Relaxed structures: Hf2Sn2S3Se5

In Hf2Sn2S3Se5, one Se atom in 10 (site 2 of 5) was replaced by Cl, Te or Bi. All runs used one cell of 24 atoms, in which the atoms and the lattice relaxed.

Hf2Sn2S3Se5 (Pm), relaxed in PBE+D3(BJ) (VASP):
{"group": "Pm", "cell": {"a": 6.565, "b": 3.686, "c": 12.054, "beta": 90.78}, "sites": [["Hf", "1a", 0.4897, 0, 0.508], ["Hf", "1a", 0.4995, 0, 0.0195], ["S", "1a", 0.1671, 0, 0.1235], ["S", "1a", 0.1688, 0, 0.6196], ["S", "1b", 0.6703, 0.5, 0.1262], ["Se", "1a", 0.8144, 0, 0.3673], ["Se", "1a", 0.8157, 0, 0.8724], ["Se", "1b", 0.3424, 0.5, 0.3666], ["Se", "1b", 0.35, 0.5, 0.8732], ["Se", "1b", 0.6686, 0.5, 0.6348], ["Sn", "1b", 0.0022, 0.5, 0.4942], ["Sn", "1b", 0.0114, 0.5, 0.9947]]}

Cl substituting for Se (site 2 of 5) in Hf2Sn2S3Se5 (Pm), 1 in 10, spin-polarized, relaxed in r2SCAN+D3(BJ) (VASP):
24
Lattice="0 -7.4659 0 6.5495 -3.733 0.0009 0.0075 3.733 12.1994" pbc="T T T"
Sn 6.455 -11.106 0.08
Sn 6.455 -7.559 0.08
Hf 3.277 -5.599 0.143
Hf 3.297 -1.866 0.106
S 2.167 -7.494 1.415
S 5.466 -5.599 1.437
S 2.167 -3.705 1.415
S 5.349 -9.332 1.558
Se 4.299 -7.464 4.536
Se 1.174 -5.599 4.527
Se 4.299 -3.735 4.536
Se 1.173 -1.866 4.527
Sn 6.548 -7.465 6.036
Sn 6.548 -3.734 6.036
Hf 3.336 -5.599 6.192
Hf 3.338 -1.866 6.189
S 5.475 -5.599 7.511
S 5.48 -1.866 7.514
Se 2.199 -3.731 7.698
Se 2.199 -0.002 7.698
Se 4.329 -3.717 10.673
Se 1.159 -1.866 10.675
Se 4.329 -0.016 10.673
Cl 1.254 1.866 10.747

Cl substituting for Se (site 2 of 5) in Hf2Sn2S3Se5 (Pm), 1 in 10, spin-polarized, relaxed in PBE+D3(BJ) (VASP):
24
Lattice="0 -7.4374 0 6.56 -3.7187 0.002 0.0096 3.7187 11.9621" pbc="T T T"
Sn 6.455 -11.063 0.064
Sn 6.455 -7.531 0.064
Hf 3.307 -1.859 0.119
Hf 3.283 -5.578 0.172
S 2.174 -7.465 1.437
S 2.174 -3.691 1.437
S 5.467 -5.578 1.46
S 5.347 -9.297 1.581
Se 4.289 -7.432 4.394
Se 1.205 -5.578 4.388
Se 4.289 -3.724 4.394
Se 1.203 -1.859 4.385
Sn 6.555 -7.436 5.901
Sn 6.555 -3.72 5.901
Hf 3.35 -5.578 6.094
Hf 3.356 -1.859 6.084
S 5.485 -5.578 7.412
S 5.491 -1.859 7.414
Se 2.203 -3.713 7.601
Se 2.203 -0.006 7.601
Se 4.314 -3.699 10.416
Se 1.196 -1.859 10.412
Se 4.314 -0.02 10.416
Cl 1.266 1.859 10.502

Te substituting for Se (site 2 of 5) in Hf2Sn2S3Se5 (Pm), 1 in 10, relaxed in r2SCAN+D3(BJ) (VASP):
24
Lattice="0 -7.4456 0 6.5918 -3.7228 0.0215 0.0427 3.7228 12.3903" pbc="T T T"
Sn 6.499 -7.451 0.027
Sn 6.499 -3.717 0.027
Hf 3.258 -5.584 0.272
Hf 3.348 -1.861 0.321
S 2.165 -7.464 1.537
S 5.465 -5.584 1.526
S 2.165 -3.704 1.537
S 5.536 -9.307 1.559
Se 4.37 -7.44 4.604
Se 1.211 -5.584 4.608
Se 4.37 -3.728 4.604
Se 1.206 -1.861 4.599
Sn 0.027 -3.722 6.105
Sn 0.027 0 6.105
Hf 3.396 -1.861 6.235
Hf 3.4 -5.584 6.266
S 5.542 -5.584 7.602
S 5.53 -1.861 7.586
Se 2.252 -3.716 7.759
Se 2.252 -0.007 7.759
Te 1.209 1.861 10.672
Se 1.205 -1.861 10.921
Se 4.297 -3.733 10.964
Se 4.297 0.01 10.964

Te substituting for Se (site 2 of 5) in Hf2Sn2S3Se5 (Pm), 1 in 10, relaxed in PBE+D3(BJ) (VASP):
24
Lattice="0 -7.4059 0 6.6073 -3.703 0.0313 0.0621 3.703 12.1151" pbc="T T T"
Hf 3.272 -5.554 0.288
Hf 3.367 -1.851 0.326
S 2.167 -7.428 1.544
S 2.167 -3.681 1.544
S 5.545 -9.257 1.582
S 5.466 -5.554 1.553
Se 4.376 -7.4 4.455
Se 1.247 -5.554 4.46
Se 4.376 -3.709 4.455
Se 1.242 -1.851 4.456
Sn 6.635 -7.406 6
Sn 6.635 -3.703 6
Hf 3.429 -1.851 6.116
Hf 3.417 -5.554 6.15
S 5.547 -5.554 7.502
S 5.538 -1.851 7.492
Se 2.261 -3.693 7.654
Se 2.261 -0.01 7.654
Te 1.276 1.851 10.375
Se 1.263 -1.851 10.618
Se 4.319 -3.71 10.663
Se 4.319 0.007 10.663
Sn 6.563 -3.706 12.135
Sn 6.563 0.003 12.135

Bi substituting for Se (site 2 of 5) in Hf2Sn2S3Se5 (Pm), 1 in 10, relaxed in r2SCAN+D3(BJ) (VASP):
24
Lattice="0 -7.4364 0 6.5569 -3.7182 -0.0228 -0.0351 3.7182 12.5698" pbc="T T T"
Sn 6.495 -7.381 -0.021
Sn 6.495 -3.774 -0.021
Hf 3.143 -5.577 0.28
Hf 3.362 -1.859 0.493
S 5.592 -9.295 1.511
S 5.331 -5.577 1.504
S 2.132 -7.449 1.617
S 2.132 -3.706 1.617
Se 4.314 -7.437 4.645
Se 4.314 -3.717 4.645
Se 1.164 -5.577 4.668
Se 1.166 -1.859 4.668
Sn 0 -3.716 6.182
Sn 0 -0.002 6.182
Hf 3.351 -5.577 6.296
Hf 3.36 -1.859 6.283
S 5.484 -5.577 7.644
S 5.485 -1.859 7.649
Se 2.223 -3.713 7.82
Se 2.223 -0.005 7.82
Bi 1.363 1.859 10.59
Se 1.128 -1.859 11.05
Se 4.038 -3.796 11.151
Se 4.038 0.077 11.151

Bi substituting for Se (site 2 of 5) in Hf2Sn2S3Se5 (Pm), 1 in 10, relaxed in PBE+D3(BJ) (VASP):
24
Lattice="0 -7.3765 0 6.6074 -3.6882 -0.0326 -0.0552 3.6882 12.2368" pbc="T T T"
Hf 3.173 -5.532 0.287
Hf 3.408 -1.844 0.461
S 5.616 -9.221 1.517
S 5.343 -5.532 1.529
S 2.14 -7.405 1.595
S 2.14 -3.66 1.595
Se 4.322 -7.378 4.465
Se 1.189 -5.532 4.503
Se 4.322 -3.687 4.465
Se 1.199 -1.844 4.514
Sn -0.021 -3.688 6.032
Sn -0.021 0 6.032
Hf 3.375 -5.532 6.14
Hf 3.396 -1.844 6.116
S 5.489 -5.532 7.511
S 5.491 -1.844 7.528
Se 2.232 -3.681 7.68
Se 2.232 -0.007 7.68
Bi 1.405 1.844 10.15
Se 1.144 -1.844 10.688
Se 4.058 -3.747 10.781
Se 4.058 0.059 10.781
Sn 6.469 -3.62 12.199
Sn 6.469 -0.068 12.199
